Relaxed structures: La3NPBi

Films of La3NPBi were cut with (001), (010) or (110) faces. Each has the bulk's composition, and bare surfaces. Indices refer to the conventional cell of the ordered crystal (P21/m). The in-plane lattice was held at the bulk's, and all atoms relaxed.

La3NPBi (P21/m), relaxed in PBEsol:
{"group": "P2_1/m", "cell": {"a": 8.958, "b": 4.31, "c": 9.552, "beta": 104.44}, "sites": [["Bi", "2e", 0.3043, 0.25, 0.2668], ["La", "2e", 0.0586, 0.75, 0.3367], ["La", "2e", 0.3344, 0.75, 0.9737], ["La", "2e", 0.394, 0.25, 0.6571], ["N", "2e", 0.4106, 0.25, 0.8946], ["P", "2e", 0.158, 0.75, 0.6424]]}

The (001) surface of La3NPBi (P21/m), 9.3 Å film, relaxed in r2SCAN:
12
Lattice="9.103 0 0 0 4.3795 0 0 0 19.6164" pbc="T T F"
La 6.856 1.095 6.643
P 8.799 3.285 6.56
La 1.826 1.095 6.68
Bi 4.487 3.285 7.235
N 1.56 1.095 8.834
La 0.678 3.285 9.618
La 3.589 1.095 9.999
N 2.708 3.285 10.782
Bi 8.884 1.095 12.381
La 2.442 3.285 12.936
La 6.515 3.285 12.973
P 4.571 1.095 13.057

The (001) surface of La3NPBi (P21/m), 9.3 Å film, relaxed in PBEsol:
12
Lattice="8.9579 0 0 0 4.3104 0 0 0 19.6164" pbc="T T F"
P 8.711 3.233 6.58
La 1.842 1.078 6.691
La 6.806 1.078 6.757
Bi 4.437 3.233 7.308
N 1.535 1.078 8.84
La 0.657 3.233 9.594
La 3.543 1.078 10.023
N 2.665 3.233 10.777
Bi 8.721 1.078 12.308
La 2.358 3.233 12.925
La 6.352 3.233 12.859
P 4.446 1.078 13.037

The (010) surface of La3NPBi (P21/m), 8.6 Å film, relaxed in r2SCAN:
24
Lattice="9.7134 0.0502 0 -2.2246 8.8271 0 0 0 19.4647" pbc="T T F"
La 4.142 8.365 6.504
Bi 2.033 2.826 6.631
La 5.49 3.592 6.566
P 1.667 7.407 6.643
N 7.619 3.855 6.666
La -1.062 5.812 6.695
Bi 5.65 6.346 8.391
P 5.912 1.421 8.541
La 3.115 0.554 8.58
La 8.729 2.969 8.601
N -0.267 5.207 8.699
La 2.023 5.365 8.692
La 5.466 3.512 10.773
N 7.756 3.67 10.766
La -1.241 5.909 10.864
P 1.577 7.456 10.924
La 4.373 8.323 10.885
Bi 1.839 2.532 11.073
P 5.822 1.47 12.822
La 8.551 3.066 12.77
N -0.13 5.023 12.799
Bi 5.455 6.051 12.834
La 1.999 5.285 12.898
La 3.347 0.512 12.961

The (010) surface of La3NPBi (P21/m), 8.6 Å film, relaxed in PBEsol:
24
Lattice="9.5518 -0.0001 0 -2.2326 8.6753 0 0 0 19.4647" pbc="T T F"
La 5.341 3.486 6.599
P 1.673 7.234 6.649
La 4.117 8.225 6.55
Bi 1.946 2.726 6.698
N 7.467 3.736 6.694
La -1.06 5.728 6.716
Bi 5.551 6.198 8.449
La 3.04 0.448 8.59
P 5.78 1.371 8.569
La 8.551 2.851 8.624
N -0.279 5.131 8.711
La 2.008 5.255 8.718
La 5.311 3.42 10.746
N 7.598 3.544 10.754
La -1.232 5.824 10.841
P 1.539 7.304 10.896
La 4.279 8.227 10.875
Bi 1.768 2.477 11.016
La 8.379 2.947 12.749
P 5.646 1.441 12.816
N -0.148 4.939 12.771
Bi 5.373 5.949 12.766
La 3.203 0.45 12.915
La 1.978 5.189 12.866

The (110) surface of La3NPBi (P21/m), 7.7 Å film, relaxed in r2SCAN:
24
Lattice="9.7134 0.045 0 -2.2246 9.8538 0 0 0 20.3002" pbc="T T F"
Bi 2.029 1.871 6.6
La 5.51 2.416 6.761
N 7.604 2.748 7.119
La 0.871 8.965 7.67
P 3.625 9.636 7.886
La 8.48 4.576 8.027
La 8.691 1.156 8.488
P 1.432 6.259 8.663
La 4.152 6.998 8.894
N -0.315 3.158 9.513
La 1.967 3.308 9.527
Bi 5.521 4.132 9.666
Bi -0.284 9.766 10.634
La 5.494 0.736 10.773
N 7.776 0.886 10.787
La 1.085 6.899 11.406
P 3.805 7.638 11.638
La 8.484 2.932 11.813
La 6.471 9.367 12.274
P 1.612 4.261 12.415
La 4.366 4.932 12.63
N -0.143 1.295 13.181
La 1.952 1.627 13.539
Bi 5.433 2.173 13.7

The (110) surface of La3NPBi (P21/m), 7.7 Å film, relaxed in PBEsol:
24
Lattice="9.5518 -0.0001 0 -2.2326 9.6871 0 0 0 20.3002" pbc="T T F"
Bi 1.991 1.852 6.663
La 5.385 2.395 6.803
N 7.477 2.707 7.157
La 0.801 8.771 7.666
P 3.505 9.475 7.896
La 8.332 4.515 8.085
La 8.536 1.102 8.5
P 1.426 6.139 8.666
La 4.1 6.888 8.927
N -0.314 3.125 9.545
La 1.962 3.246 9.565
Bi 5.437 4.036 9.712
Bi -0.35 9.588 10.588
La 5.357 0.691 10.736
N 7.633 0.812 10.756
La 0.986 6.736 11.373
P 3.661 7.485 11.634
La 8.336 2.835 11.801
La 6.306 9.109 12.216
P 1.581 4.149 12.404
La 4.286 4.853 12.634
N -0.158 1.23 13.143
La 1.934 1.542 13.498
Bi 5.328 2.085 13.637
